Relaxed structures: In2Al2PAs3

In In2Al2PAs3, every P atom was replaced by N or Sb. Each began in the structure of In2Al2PAs3, and the atoms and the lattice relaxed within its symmetry.

In2Al2PAs3 (P-4m2), relaxed in PBEsol+D3(BJ)-ATM (our DFT code):
{"group": "P-4m2", "cell": {"a": 4.086, "c": 11.542}, "sites": [["Al", "2g", 0, 0.5, 0.6184], ["As", "1d", 0, 0, 0.5], ["As", "2f", 0.5, 0.5, 0.2653], ["In", "2g", 0, 0.5, 0.1276], ["P", "1a", 0, 0, 0]]}

In2Al2PAs3 (P-4m2), relaxed in BEEF-vdW (VASP):
{"group": "P-4m2", "cell": {"a": 4.182, "c": 11.859}, "sites": [["Al", "2g", 0, 0.5, 0.6179], ["As", "1d", 0, 0, 0.5], ["As", "2f", 0.5, 0.5, 0.2664], ["In", "2g", 0, 0.5, 0.1278], ["P", "1a", 0, 0, 0]]}

In2Al2PAs3 (P-4m2), relaxed in LAK (VASP):
{"group": "P-4m2", "cell": {"a": 4.175, "c": 11.844}, "sites": [["Al", "2g", 0, 0.5, 0.6181], ["As", "1d", 0, 0, 0.5], ["As", "2f", 0.5, 0.5, 0.266], ["In", "2g", 0, 0.5, 0.1274], ["P", "1a", 0, 0, 0]]}

In2Al2NAs3 (P-4m2), relaxed in HSE06 (our DFT code):
{"group": "P-4m2", "cell": {"a": 3.973, "c": 11.145}, "sites": [["Al", "2g", 0, 0.5, 0.6291], ["As", "1d", 0, 0, 0.5], ["As", "2f", 0.5, 0.5, 0.2449], ["In", "2g", 0, 0.5, 0.0962], ["N", "1a", 0, 0, 0]]}

In2Al2NAs3 (P-4m2), relaxed in PBEsol+D3(BJ)-ATM (our DFT code):
{"group": "P-4m2", "cell": {"a": 3.936, "c": 11.051}, "sites": [["Al", "2g", 0, 0.5, 0.6292], ["As", "1d", 0, 0, 0.5], ["As", "2f", 0.5, 0.5, 0.2449], ["In", "2g", 0, 0.5, 0.0956], ["N", "1a", 0, 0, 0]]}

In2Al2NAs3 (P-4m2), relaxed in BEEF-vdW (VASP):
{"group": "P-4m2", "cell": {"a": 4.029, "c": 11.37}, "sites": [["Al", "2g", 0, 0.5, 0.6279], ["As", "1d", 0, 0, 0.5], ["As", "2f", 0.5, 0.5, 0.2477], ["In", "2g", 0, 0.5, 0.0981], ["N", "1a", 0, 0, 0]]}

In2Al2SbAs3 (P-4m2), relaxed in PBEsol (VASP):
{"group": "P-4m2", "cell": {"a": 4.239, "c": 11.939}, "sites": [["Al", "2g", 0, 0.5, 0.6117], ["As", "1d", 0, 0, 0.5], ["As", "2f", 0.5, 0.5, 0.2783], ["In", "2g", 0, 0.5, 0.1475], ["Sb", "1a", 0, 0, 0]]}

In2Al2SbAs3 (P-4m2), relaxed in r2SCAN (our DFT code):
{"group": "P-4m2", "cell": {"a": 4.242, "c": 12.0}, "sites": [["Al", "2g", 0, 0.5, 0.6115], ["As", "1d", 0, 0, 0.5], ["As", "2f", 0.5, 0.5, 0.2788], ["In", "2g", 0, 0.5, 0.1477], ["Sb", "1a", 0, 0, 0]]}

In2Al2SbAs3 (P-4m2), relaxed in PBEsol+D3(BJ)-ATM (our DFT code):
{"group": "P-4m2", "cell": {"a": 4.201, "c": 11.803}, "sites": [["Al", "2g", 0, 0.5, 0.6114], ["As", "1d", 0, 0, 0.5], ["As", "2f", 0.5, 0.5, 0.2789], ["In", "2g", 0, 0.5, 0.148], ["Sb", "1a", 0, 0, 0]]}

In2Al2SbAs3 (P-4m2), relaxed in BEEF-vdW (VASP):
{"group": "P-4m2", "cell": {"a": 4.303, "c": 12.212}, "sites": [["Al", "2g", 0, 0.5, 0.6109], ["As", "1d", 0, 0, 0.5], ["As", "2f", 0.5, 0.5, 0.28], ["In", "2g", 0, 0.5, 0.1482], ["Sb", "1a", 0, 0, 0]]}

In2Al2SbAs3 (P-4m2), relaxed in LAK (VASP):
{"group": "P-4m2", "cell": {"a": 4.292, "c": 12.234}, "sites": [["Al", "2g", 0, 0.5, 0.6108], ["As", "1d", 0, 0, 0.5], ["As", "2f", 0.5, 0.5, 0.2801], ["In", "2g", 0, 0.5, 0.1488], ["Sb", "1a", 0, 0, 0]]}
